Orthorhombic NaCu3ZrTe2S2 from first principles

NaCu3ZrTe2S2 was derived from NaAg3ZrSe4 (P-43m) by replacing 50% of the Se by S in an ordered pattern, then replacing Ag by Cu, then replacing Se by Te.

How was it computed?
HSE06: hybrid DFT (our DFT code), gave the structure
G0W0@r2SCAN: many-body GW (VASP), at the HSE06 geometry
r2SCAN: meta-GGA DFT (our DFT code), relaxed for itself

Computing times, on virtual CPUs of a shared AMD EPYC server
Method | k-points | One run
HSE06 (our DFT code) | 4×4×4 | 1.7 min on 2 CPUs
r2SCAN (our DFT code) | 5×5×5 | 78 s on 1 CPU
mBJ (VASP) | 5×5×5 | not given
LMBJ (VASP) | 5×5×5 | not given
DD-RSH-CAM+SOC (our DFT code) | 3×3×3 | 7 min on 4 CPUs
G0W0@r2SCAN (VASP) | 2×2×2 | not given
One run is the wall time to compute the 9-atom cell from scratch, at fixed geometry with those k-points, plus any analysis of its bands, orbitals and charges, which differs between methods. One run of DD-RSH-CAM+SOC (our DFT code) leaves out the run for its permittivity. Semilocal runs correct the energies, forces and stresses of HSE06 (our DFT code) for a coarse k-mesh, and a single run's time leaves them out.

The G0W0@r2SCAN gap is rough, as its basis and k-mesh aren't fully converged. Spin-orbit coupling is left out of the properties listed below, though the crystal holds Te. The formation energy's elemental references include the S8 molecule.

Where are the atoms?
Orthorhombic, Cmm2 (No. 35), with a = 8.210 Å, b = 8.979 Å, c = 5.913 Å
Na 2a (0, 0, 0.165)
S 4e (0, 0.287, 0.240)
Te 4d (0.227, 0, 0.731)
Zr 2b (0, 1/2, 0.478)
Cu 2b (0, 1/2, 0.985), 4c (1/4, 1/4, 0.464)

What does the calculation predict?
Band gap (eV): HSE06 gives 2.28, G0W0@r2SCAN gives 2.03, r2SCAN gives 1.65
Formation energy (eV/atom): HSE06 gives −0.804, r2SCAN gives −0.750
Volume per atom (Å³): HSE06 gives 24.21, r2SCAN gives 23.53
Bulk modulus (GPa): HSE06 gives 36, r2SCAN gives 41
Harmonic-mean electron mass (m_e): r2SCAN gives 0.898

In HSE06 the gap is indirect. WC in the program GPAW disagrees on the harmonic-mean electron mass, giving 0.365 m_e. PBEsol in our DFT code disagrees on the harmonic-mean electron mass, giving 0.662 m_e. evGW@r2SCAN in the program VASP has no result, as its cycles of GW didn't settle.

What is known of its stability?
At 0 K, PBEsol in our DFT code finds no imaginary vibration at the zone centre.